Relaxed structures: GaAl3As2Sb2

Shear strain was applied to GaAl3As2Sb2 between [0001] and [11-20]. The strain is the decrease of the right angle between them, in hundredths of a radian. Only the atoms relaxed in the strained cells.

GaAl3As2Sb2 (P3m1), relaxed in LDA (GPAW):
{"group": "P3m1", "cell": {"a": 4.136, "c": 13.639}, "sites": [["Al", "1b", "1/3", "2/3", 0.4925], ["Al", "1c", "2/3", "1/3", 0.2583], ["Al", "1c", "2/3", "1/3", 0.7587], ["As", "1c", "2/3", "1/3", 0.4382], ["As", "1c", "2/3", "1/3", 0.9384], ["Ga", "1b", "1/3", "2/3", 0.994], ["Sb", "1b", "1/3", "2/3", 0.186], ["Sb", "1b", "1/3", "2/3", 0.6859]]}

GaAl3As2Sb2 (P3m1), relaxed in r2SCAN+rVV10+SOC (our DFT code):
{"group": "P3m1", "cell": {"a": 4.165, "c": 13.758}, "sites": [["Al", "1b", "1/3", "2/3", 0.4924], ["Al", "1c", "2/3", "1/3", 0.2587], ["Al", "1c", "2/3", "1/3", 0.7591], ["As", "1c", "2/3", "1/3", 0.438], ["As", "1c", "2/3", "1/3", 0.9382], ["Ga", "1b", "1/3", "2/3", 0.9936], ["Sb", "1b", "1/3", "2/3", 0.186], ["Sb", "1b", "1/3", "2/3", 0.6859]]}

GaAl3As2Sb2 (P3m1), relaxed in MS1 (VASP):
{"group": "P3m1", "cell": {"a": 4.196, "c": 13.861}, "sites": [["Al", "1b", "1/3", "2/3", 0.4919], ["Al", "1c", "2/3", "1/3", 0.2582], ["Al", "1c", "2/3", "1/3", 0.7585], ["As", "1c", "2/3", "1/3", 0.4372], ["As", "1c", "2/3", "1/3", 0.9381], ["Ga", "1b", "1/3", "2/3", 0.9957], ["Sb", "1b", "1/3", "2/3", 0.1867], ["Sb", "1b", "1/3", "2/3", 0.6858]]}

GaAl3As2Sb2 (P3m1), relaxed in HISS+SOC (our DFT code):
{"group": "P3m1", "cell": {"a": 4.157, "c": 13.734}, "sites": [["Al", "1b", "1/3", "2/3", 0.4926], ["Al", "1c", "2/3", "1/3", 0.2584], ["Al", "1c", "2/3", "1/3", 0.7586], ["As", "1c", "2/3", "1/3", 0.4379], ["As", "1c", "2/3", "1/3", 0.9381], ["Ga", "1b", "1/3", "2/3", 0.994], ["Sb", "1b", "1/3", "2/3", 0.1863], ["Sb", "1b", "1/3", "2/3", 0.6861]]}

GaAl3As2Sb2 (P3m1), relaxed in PBEsol+D3(BJ) (SIESTA):
{"group": "P3m1", "cell": {"a": 4.155, "c": 13.699}, "sites": [["Al", "1b", "1/3", "2/3", 0.4923], ["Al", "1c", "2/3", "1/3", 0.2587], ["Al", "1c", "2/3", "1/3", 0.7588], ["As", "1c", "2/3", "1/3", 0.4385], ["As", "1c", "2/3", "1/3", 0.9385], ["Ga", "1b", "1/3", "2/3", 0.9936], ["Sb", "1b", "1/3", "2/3", 0.1861], ["Sb", "1b", "1/3", "2/3", 0.6857]]}

GaAl3As2Sb2 (P3m1), +1.12% shear strain between [0001] and [11-20], relaxed in r2SCAN (our DFT code):
8
Lattice="0.0117 2.0894 -3.619 0.0117 2.0894 3.619 13.7938 0.0772 0" pbc="T T T"
Al 3.579 2.107 -1.206
As 6.053 2.123 -1.206
Al 10.475 2.147 -1.206
As 12.947 2.162 -1.206
Sb 2.584 2.109 1.206
Al 6.805 2.123 1.206
Sb 9.475 2.149 1.206
Ga 13.723 2.161 1.206

GaAl3As2Sb2 (P3m1), +1.12% shear strain between [0001] and [11-20], relaxed in PBEsol (our DFT code):
8
Lattice="0.0117 2.0853 -3.6118 0.0117 2.0853 3.6118 13.7535 0.077 0" pbc="T T T"
Al 3.569 2.103 -1.204
As 6.04 2.118 -1.204
Al 10.449 2.144 -1.204
As 12.919 2.158 -1.204
Sb 2.571 2.105 1.204
Al 6.782 2.117 1.204
Sb 9.445 2.146 1.204
Ga 13.676 2.156 1.204

GaAl3As2Sb2 (P3m1), +1.12% shear strain between [0001] and [11-20], relaxed in LDA (GPAW):
8
Lattice="0.0116 2.0682 -3.5822 0.0116 2.0682 3.5822 13.6395 0.0764 0" pbc="T T T"
Al 3.535 2.085 -1.194
As 5.988 2.102 -1.194
Al 10.36 2.126 -1.194
As 12.811 2.141 -1.194
Sb 2.549 2.087 1.194
Al 6.729 2.1 1.194
Sb 9.367 2.128 1.194
Ga 13.569 2.139 1.194

GaAl3As2Sb2 (P3m1), +1.12% shear strain between [0001] and [11-20], relaxed in r2SCAN+rVV10+SOC (our DFT code):
8
Lattice="0.0117 2.0826 -3.6071 0.0117 2.0826 3.6071 13.7579 0.0769 0" pbc="T T T"
Al 3.571 2.1 -1.203
As 6.038 2.117 -1.202
Al 10.455 2.14 -1.203
As 12.92 2.155 -1.202
Sb 2.57 2.102 1.202
Al 6.787 2.116 1.203
Sb 9.448 2.142 1.202
Ga 13.682 2.154 1.203

GaAl3As2Sb2 (P3m1), +1.12% shear strain between [0001] and [11-20], relaxed in MS1 (VASP):
8
Lattice="0.0118 2.0982 -3.6342 0.0118 2.0982 3.6342 13.8622 0.0775 0" pbc="T T T"
Al 3.591 2.086 -1.21
As 6.073 2.1 -1.212
Al 10.528 2.137 -1.211
As 13.015 2.245 -1.212
Sb 2.598 2.091 1.212
Al 6.831 2.1 1.211
Sb 9.519 2.136 1.211
Ga 13.813 2.259 1.211

GaAl3As2Sb2 (P3m1), +1.12% shear strain between [0001] and [11-20], relaxed in HSE06 (our DFT code):
8
Lattice="0.0117 2.0897 -3.6194 0.0117 2.0897 3.6194 13.7882 0.0772 0" pbc="T T T"
Al 3.578 2.106 -1.207
As 6.053 2.125 -1.206
Al 10.467 2.147 -1.207
As 12.942 2.164 -1.206
Sb 2.586 2.108 1.206
Al 6.803 2.124 1.207
Sb 9.471 2.149 1.206
Ga 13.716 2.163 1.207

GaAl3As2Sb2 (P3m1), +1.12% shear strain between [0001] and [11-20], relaxed in HISS+SOC (our DFT code):
8
Lattice="0.0117 2.0787 -3.6005 0.0117 2.0787 3.6005 13.7346 0.0768 0" pbc="T T T"
Al 3.561 2.095 -1.2
As 6.026 2.113 -1.2
Al 10.43 2.136 -1.2
As 12.896 2.153 -1.2
Sb 2.57 2.097 1.2
Al 6.778 2.113 1.2
Sb 9.436 2.138 1.2
Ga 13.664 2.152 1.2

GaAl3As2Sb2 (P3m1), +2.25% shear strain between [0001] and [11-20], relaxed in r2SCAN (our DFT code):
8
Lattice="0.0235 2.0894 -3.619 0.0235 2.0894 3.619 13.7938 0.155 0" pbc="T T T"
Al 3.591 2.126 -1.207
As 6.065 2.158 -1.205
Al 10.487 2.205 -1.207
As 12.959 2.235 -1.206
Sb 2.595 2.13 1.206
Al 6.817 2.156 1.207
Sb 9.486 2.21 1.205
Ga 13.735 2.234 1.207

GaAl3As2Sb2 (P3m1), +2.25% shear strain between [0001] and [11-20], relaxed in PBEsol (our DFT code):
8
Lattice="0.0235 2.0853 -3.6118 0.0235 2.0853 3.6118 13.7535 0.1547 0" pbc="T T T"
Al 3.581 2.121 -1.204
As 6.052 2.152 -1.203
Al 10.461 2.203 -1.204
As 12.931 2.231 -1.204
Sb 2.582 2.124 1.204
Al 6.794 2.15 1.204
Sb 9.456 2.207 1.203
Ga 13.688 2.229 1.204

GaAl3As2Sb2 (P3m1), +2.25% shear strain between [0001] and [11-20], relaxed in LDA (GPAW):
8
Lattice="0.0233 2.0682 -3.5822 0.0233 2.0682 3.5822 13.6395 0.1535 0" pbc="T T T"
Al 3.547 2.102 -1.194
As 6 2.135 -1.193
Al 10.371 2.184 -1.195
As 12.822 2.214 -1.194
Sb 2.56 2.106 1.193
Al 6.741 2.133 1.195
Sb 9.378 2.189 1.193
Ga 13.581 2.211 1.194

GaAl3As2Sb2 (P3m1), +2.25% shear strain between [0001] and [11-20], relaxed in r2SCAN+rVV10+SOC (our DFT code):
8
Lattice="0.0235 2.0826 -3.6071 0.0235 2.0826 3.6071 13.7579 0.1545 0" pbc="T T T"
Al 3.583 2.117 -1.203
As 6.05 2.151 -1.201
Al 10.467 2.198 -1.203
As 12.931 2.229 -1.202
Sb 2.582 2.122 1.201
Al 6.798 2.149 1.203
Sb 9.46 2.203 1.201
Ga 13.694 2.227 1.203

GaAl3As2Sb2 (P3m1), +2.25% shear strain between [0001] and [11-20], relaxed in HSE06 (our DFT code):
8
Lattice="0.0235 2.0897 -3.6194 0.0235 2.0897 3.6194 13.7882 0.1551 0" pbc="T T T"
Al 3.59 2.122 -1.207
As 6.065 2.16 -1.205
Al 10.478 2.204 -1.207
As 12.953 2.239 -1.206
Sb 2.598 2.125 1.206
Al 6.815 2.159 1.207
Sb 9.483 2.208 1.205
Ga 13.728 2.237 1.207

GaAl3As2Sb2 (P3m1), +2.25% shear strain between [0001] and [11-20], relaxed in HISS+SOC (our DFT code):
8
Lattice="0.0234 2.0787 -3.6005 0.0234 2.0787 3.6005 13.7346 0.1542 0" pbc="T T T"
Al 3.572 2.111 -1.201
As 6.037 2.148 -1.199
Al 10.442 2.193 -1.201
As 12.908 2.227 -1.199
Sb 2.582 2.114 1.199
Al 6.79 2.147 1.201
Sb 9.447 2.197 1.199
Ga 13.676 2.226 1.201

GaAl3As2Sb2 (P3m1), +3.38% shear strain between [0001] and [11-20], relaxed in r2SCAN (our DFT code):
8
Lattice="0.0353 2.0894 -3.619 0.0353 2.0894 3.619 13.7938 0.2329 0" pbc="T T T"
Al 3.603 2.144 -1.207
As 6.077 2.192 -1.204
Al 10.499 2.263 -1.208
As 12.971 2.308 -1.205
Sb 2.607 2.15 1.205
Al 6.829 2.19 1.208
Sb 9.498 2.27 1.204
Ga 13.746 2.307 1.207

GaAl3As2Sb2 (P3m1), +3.38% shear strain between [0001] and [11-20], relaxed in PBEsol (our DFT code):
8
Lattice="0.0352 2.0853 -3.6118 0.0352 2.0853 3.6118 13.7535 0.2324 0" pbc="T T T"
Al 3.593 2.138 -1.204
As 6.063 2.186 -1.202
Al 10.473 2.262 -1.205
As 12.942 2.305 -1.203
Sb 2.594 2.144 1.203
Al 6.806 2.183 1.205
Sb 9.468 2.268 1.202
Ga 13.7 2.301 1.204

GaAl3As2Sb2 (P3m1), +3.38% shear strain between [0001] and [11-20], relaxed in LDA (GPAW):
8
Lattice="0.0349 2.0682 -3.5822 0.0349 2.0682 3.5822 13.6395 0.2305 0" pbc="T T T"
Al 3.559 2.119 -1.195
As 6.012 2.169 -1.192
Al 10.383 2.242 -1.195
As 12.834 2.287 -1.193
Sb 2.572 2.125 1.193
Al 6.753 2.166 1.196
Sb 9.39 2.25 1.192
Ga 13.593 2.283 1.195

GaAl3As2Sb2 (P3m1), +3.38% shear strain between [0001] and [11-20], relaxed in r2SCAN+rVV10+SOC (our DFT code):
8
Lattice="0.0353 2.0826 -3.6071 0.0353 2.0826 3.6071 13.7579 0.2321 0" pbc="T T T"
Al 3.594 2.135 -1.204
As 6.062 2.186 -1.2
Al 10.478 2.255 -1.204
As 12.943 2.302 -1.201
Sb 2.594 2.141 1.2
Al 6.81 2.183 1.204
Sb 9.472 2.263 1.2
Ga 13.706 2.299 1.203

GaAl3As2Sb2 (P3m1), +3.38% shear strain between [0001] and [11-20], relaxed in HSE06 (our DFT code):
8
Lattice="0.0353 2.0897 -3.6194 0.0353 2.0897 3.6194 13.7882 0.2329 0" pbc="T T T"
Al 3.601 2.138 -1.208
As 6.076 2.195 -1.204
Al 10.49 2.261 -1.208
As 12.965 2.314 -1.205
Sb 2.61 2.143 1.205
Al 6.827 2.194 1.208
Sb 9.494 2.268 1.204
Ga 13.74 2.312 1.208

GaAl3As2Sb2 (P3m1), +3.38% shear strain between [0001] and [11-20], relaxed in HISS+SOC (our DFT code):
8
Lattice="0.0352 2.0787 -3.6005 0.0352 2.0787 3.6005 13.7346 0.2317 0" pbc="T T T"
Al 3.584 2.126 -1.201
As 6.049 2.183 -1.198
Al 10.454 2.25 -1.202
As 12.919 2.302 -1.199
Sb 2.593 2.132 1.199
Al 6.802 2.181 1.202
Sb 9.459 2.257 1.198
Ga 13.688 2.3 1.201

GaAl3As2Sb2 (P3m1), +3.38% shear strain between [0001] and [11-20], relaxed in PBEsol+D3(BJ) (SIESTA):
8
Lattice="0.0351 2.0776 -3.5985 0.0351 2.0776 3.5985 13.6989 0.2316 0" pbc="T T T"
Al 3.579 2.13 -1.199
As 6.042 2.177 -1.198
Al 10.429 2.253 -1.2
As 12.891 2.297 -1.2
Sb 2.584 2.137 1.199
Al 6.779 2.173 1.2
Sb 9.428 2.261 1.198
Ga 13.646 2.293 1.199
